Relaxed structures: GaAlN2

In GaAlN2, every Al atom was replaced by Sc or In. Each began in the structure of GaAlN2, and the atoms and the lattice relaxed within its symmetry.

GaScN2 (P-4m2), held on the lattice of GaAlN2, relaxed in PBEsol (VASP):
{"group": "P-4m2", "cell": {"a": 3.142, "c": 4.423}, "sites": [["Ga", "1a", 0, 0, 0], ["N", "2g", 0, 0.5, 0.2305], ["Sc", "1c", 0.5, 0.5, 0.5]]}
